Relaxed structures: Ni3In2

In Ni3In2, every Ni atom was replaced by Cu or Au. Each began in the structure of Ni3In2, and the atoms and the lattice relaxed within its symmetry.

Ni3In2 (P-3m1), relaxed in SG4 (VASP):
{"group": "P-3m1", "cell": {"a": 4.082, "c": 5.292}, "sites": [["In", "2d", "1/3", "2/3", 0.663], ["Ni", "1a", 0, 0, 0], ["Ni", "2d", "1/3", "2/3", 0.139]]}

Cu3In2 (P-3m1), relaxed in PBEsol (GPAW):
{"group": "P-3m1", "cell": {"a": 4.207, "c": 5.335}, "sites": [["Cu", "1a", 0, 0, 0], ["Cu", "2d", "1/3", "2/3", 0.1378], ["In", "2d", "1/3", "2/3", 0.6554]]}

Cu3In2 (P-3m1), relaxed in SG4 (VASP):
{"group": "P-3m1", "cell": {"a": 4.203, "c": 5.351}, "sites": [["Cu", "1a", 0, 0, 0], ["Cu", "2d", "1/3", "2/3", 0.136], ["In", "2d", "1/3", "2/3", 0.6552]]}

Au3In2 (P-3m1), unstable to distortion according to a learned potential, relaxed in r2SCAN (VASP):
{"group": "P-3m1", "cell": {"a": 4.629, "c": 5.728}, "sites": [["Au", "1a", 0, 0, 0], ["Au", "2d", "1/3", "2/3", 0.1934], ["In", "2d", "1/3", "2/3", 0.6789]]}

Au3In2 (P-3m1), unstable to distortion according to a learned potential, relaxed in PBEsol (GPAW):
{"group": "P-3m1", "cell": {"a": 4.601, "c": 5.669}, "sites": [["Au", "1a", 0, 0, 0], ["Au", "2d", "1/3", "2/3", 0.1891], ["In", "2d", "1/3", "2/3", 0.6763]]}

Au3In2 (P-3m1), unstable to distortion according to a learned potential, relaxed in SG4 (VASP):
{"group": "P-3m1", "cell": {"a": 4.582, "c": 5.649}, "sites": [["Au", "1a", 0, 0, 0], ["Au", "2d", "1/3", "2/3", 0.1816], ["In", "2d", "1/3", "2/3", 0.6707]]}

Cu3In2 (P-3m1), held on the lattice of Ni3In2, relaxed in r2SCAN (VASP):
{"group": "P-3m1", "cell": {"a": 4.104, "c": 5.311}, "sites": [["Cu", "1a", 0, 0, 0], ["Cu", "2d", "1/3", "2/3", 0.1365], ["In", "2d", "1/3", "2/3", 0.6546]]}

Cu3In2 (P-3m1), held on the lattice of Ni3In2, relaxed in PBEsol (GPAW):
{"group": "P-3m1", "cell": {"a": 4.078, "c": 5.272}, "sites": [["Cu", "1a", 0, 0, 0], ["Cu", "2d", "1/3", "2/3", 0.1375], ["In", "2d", "1/3", "2/3", 0.6537]]}

Cu3In2 (P-3m1), held on the lattice of Ni3In2, relaxed in SG4 (VASP):
{"group": "P-3m1", "cell": {"a": 4.082, "c": 5.292}, "sites": [["Cu", "1a", 0, 0, 0], ["Cu", "2d", "1/3", "2/3", 0.136], ["In", "2d", "1/3", "2/3", 0.6537]]}
